Relaxed structures: HgTeSe2

In a sheet of HgTeSe2, one Se atom in 24 was replaced by S, As or Sb. All runs used one cell of 48 atoms, in which the atoms and the in-plane lattice relaxed.

Sb substituting for Se in a sheet of HgTeSe2, 1 in 24, spin-polarized, relaxed in r2SCAN:
48
Lattice="13.343 11.9883 0 -13.343 11.9883 0 0 0 15.6828" pbc="T T F"
Sb -8.738 11.988 6.095
Se 11.121 11.988 6.139
Se 4.612 11.988 6.165
Se -2 11.988 6.319
Se -8.569 8.023 6.381
Se -1.88 7.97 6.43
Se 4.793 8.044 6.375
Se 4.793 15.933 6.375
Se -8.569 15.954 6.381
Se -1.88 16.006 6.43
Se -1.871 4.001 6.484
Se -1.871 19.975 6.484
Te -10.116 9.998 7.534
Hg 13.151 11.988 7.506
Te -10.116 13.978 7.534
Hg 6.573 11.988 7.649
Te 3.391 9.998 7.745
Hg -6.605 11.988 7.733
Te 3.391 13.979 7.745
Te 9.948 9.987 7.809
Hg -0.022 11.988 7.782
Te 9.948 13.99 7.809
Te -3.291 5.991 7.922
Hg -6.644 8.037 7.909
Hg 0.068 8.025 7.927
Hg 6.716 8.001 7.897
Te -3.312 9.995 7.866
Te -3.312 13.982 7.866
Hg -6.644 15.939 7.909
Hg 0.068 15.952 7.927
Hg 6.716 15.975 7.897
Te -3.291 17.986 7.922
Hg 0.039 4.045 8.043
Te 3.283 5.997 8.044
Te 3.283 17.979 8.044
Hg 0.039 19.931 8.043
Se -11.599 11.988 8.998
Se 8.476 11.988 9.193
Se -4.658 11.988 9.322
Se 1.928 11.988 9.252
Se -4.683 8.018 9.392
Se 2.053 8.038 9.392
Se 8.67 7.996 9.398
Se 2.053 15.938 9.392
Se -4.683 15.958 9.392
Se 8.67 15.981 9.398
Se 1.957 4.237 9.569
Se 1.957 19.74 9.569

Sb substituting for Se in a sheet of HgTeSe2, 1 in 24, spin-polarized, relaxed in r2SCAN+D3(BJ)-ATM:
48
Lattice="13.0558 11.9057 0 -13.0558 11.9057 0 0 0 15.6828" pbc="T T F"
Sb -8.574 11.906 6.028
Se 4.478 11.906 6.101
Se 10.849 11.906 6.088
Se -8.386 7.962 6.341
Se 4.696 7.967 6.344
Se -1.986 11.906 6.26
Se -8.386 15.849 6.341
Se 4.696 15.844 6.344
Se -1.832 7.91 6.401
Se -1.832 15.901 6.401
Se -1.81 3.971 6.468
Se -1.81 19.84 6.468
Te -9.928 9.93 7.513
Hg 12.846 11.906 7.497
Te -9.928 13.881 7.513
Hg 6.406 11.906 7.621
Te 3.305 9.924 7.731
Hg -6.48 11.906 7.702
Te 3.305 13.888 7.731
Te 9.727 9.92 7.814
Hg -0.038 11.906 7.753
Te 9.727 13.892 7.814
Te -3.206 5.951 7.932
Hg 6.579 7.935 7.91
Hg -6.503 7.979 7.917
Hg 0.08 7.971 7.936
Te -3.25 9.927 7.865
Te -3.25 13.885 7.865
Hg -6.503 15.832 7.917
Hg 0.08 15.84 7.936
Hg 6.579 15.877 7.91
Te -3.206 17.861 7.932
Hg 0.062 3.997 8.065
Te 3.24 5.948 8.053
Te 3.24 17.864 8.053
Hg 0.062 19.814 8.065
Se -11.368 11.906 9.033
Se 8.262 11.906 9.216
Se -4.582 11.906 9.345
Se 1.878 11.906 9.264
Se -4.578 7.966 9.439
Se 2.032 7.986 9.44
Se -4.578 15.846 9.439
Se 2.032 15.825 9.44
Se 8.497 7.948 9.452
Se 8.497 15.863 9.452
Se 1.955 4.178 9.619
Se 1.955 19.634 9.619

Sb substituting for Se in a sheet of HgTeSe2, 1 in 24, spin-polarized, relaxed in HSE12:
48
Lattice="13.5283 12.2551 0 -13.5283 12.2551 0 0 0 15.6828" pbc="T T F"
Se 4.698 12.255 6.156
Sb -8.956 12.255 6.299
Se 11.278 12.255 6.334
Se -8.685 8.387 6.428
Se -1.869 8.424 6.411
Se 4.911 8.374 6.351
Se -2.113 12.255 6.385
Se -8.685 16.124 6.428
Se -1.869 16.086 6.411
Se 4.911 16.136 6.351
Se -1.856 3.832 6.507
Se -1.856 20.678 6.507
Te 3.52 10.266 7.625
Hg 6.678 12.255 7.628
Te 3.52 14.244 7.625
Te -10.185 10.218 7.692
Hg -0.038 12.255 7.736
Hg 13.355 12.255 7.65
Te -10.185 14.293 7.692
Hg 6.838 8.207 7.836
Te -3.296 10.237 7.789
Te 10.154 10.236 7.801
Hg -6.724 12.255 7.803
Te -3.296 14.273 7.789
Te 10.154 14.274 7.801
Hg 6.838 16.304 7.836
Te -3.459 6.115 7.948
Hg -6.719 8.244 7.871
Hg 0.084 8.368 7.876
Hg 0.084 16.142 7.876
Hg -6.719 16.266 7.871
Te -3.459 18.395 7.948
Hg -0.002 4.127 8.086
Hg -0.002 20.383 8.086
Te 3.164 6.208 8.153
Te 3.164 18.302 8.153
Se -11.741 12.255 9.07
Se 1.935 12.255 9.128
Se 8.54 12.255 9.177
Se -4.699 8.037 9.27
Se 8.818 8.003 9.301
Se 2.089 8.276 9.308
Se -4.778 12.255 9.29
Se 2.089 16.234 9.308
Se -4.699 16.473 9.27
Se 8.818 16.507 9.301
Se 1.89 4.517 9.61
Se 1.89 19.993 9.61
